Relaxed structures: Ca3AuIn3Ge2

In Ca3AuIn3Ge2, a fraction x of the Ge atoms was replaced by Si. Every composition used one cell of 9 atoms with 2 of these sites, and the atoms and the lattice relaxed.

Ca3AuIn3Ge2 (P-62m), relaxed in PBEsol (GPAW):
{"group": "P-62m", "cell": {"a": 7.311, "c": 4.459}, "sites": [["Au", "1a", 0, 0, 0], ["Ca", "3f", 0, 0.4184, 0], ["Ge", "2d", "1/3", "2/3", 0.5], ["In", "3g", 0, 0.7515, 0.5]]}

Ca3AuIn3SiGe (P-6), relaxed in PBEsol (GPAW):
{"group": "P-6", "cell": {"a": 7.277, "c": 4.453}, "sites": [["Au", "1e", "2/3", "1/3", 0], ["Ca", "3j", 0.0853, 0.333, 0], ["Ge", "1d", "1/3", "2/3", 0.5], ["In", "3k", 0.4142, 0.3292, 0.5], ["Si", "1b", 0, 0, 0.5]]}

Ca3AuIn3Si2 (P-62m), relaxed in PBEsol (GPAW):
{"group": "P-62m", "cell": {"a": 7.243, "c": 4.445}, "sites": [["Au", "1a", 0, 0, 0], ["Ca", "3f", 0, 0.419, 0], ["In", "3g", 0, 0.7476, 0.5], ["Si", "2d", "1/3", "2/3", 0.5]]}
